Orthorhombic VMoGeSi3 from first principles

This crystal was derived from WMoGeSi3 (Amm2; itself made from WSi2 by substitution) by replacing W by V.

PBEsol: plane-wave DFT (VASP), gave the structure
PET-MAD-S 1.6: machine-learned potential, relaxed for itself

Computing times, on virtual CPUs of a shared server
Method | k-points | One run
PBEsol (VASP) | 8×9×9 | not given
SCAN (GPAW) | 8×9×9 | 7.7 min on 6 CPUs
PET-MAD-S 1.6 | n/a | under 1 s on 1 CPU
One run is the wall time to compute the 6-atom cell from scratch, at fixed geometry with those k-points, plus any analysis of its bands, orbitals and charges, which differs between methods.

The density of states is a broadened average over interpolated bands, and can be 20% or more from the value at the Fermi level itself.

The crystal is orthorhombic (Amm2). Its primitive cell in extended XYZ format, in Å:
6
Lattice="4.4996 0 0 0 2.2569 3.9458 0 -2.2569 3.9458" pbc="T T T"
Si 0 0 2.654
Si 2.25 0 1.315
Si 2.25 0 6.604
Ge 0 0 5.234
Mo 0 0 7.89
V 2.25 0 3.922

Method | Formation energy (eV/atom) | Volume per atom (Å³) | Bulk modulus (GPa) | Density of states at E_F (states/eV per atom)
PBEsol | −0.454 | 13.36 | n/a | 0.36
PET-MAD-S 1.6 | −0.310 | 13.29 | 177 | n/a

It has no band gap in PBEsol, and the states at the Fermi level are mainly V d and Mo d. Local-orbital vdW-DF in the program SIESTA disagrees on the formation energy, giving −0.109 eV/atom.

At 0 K, PET-MAD-S 1.6 finds no imaginary vibration in a supercell of 48 atoms.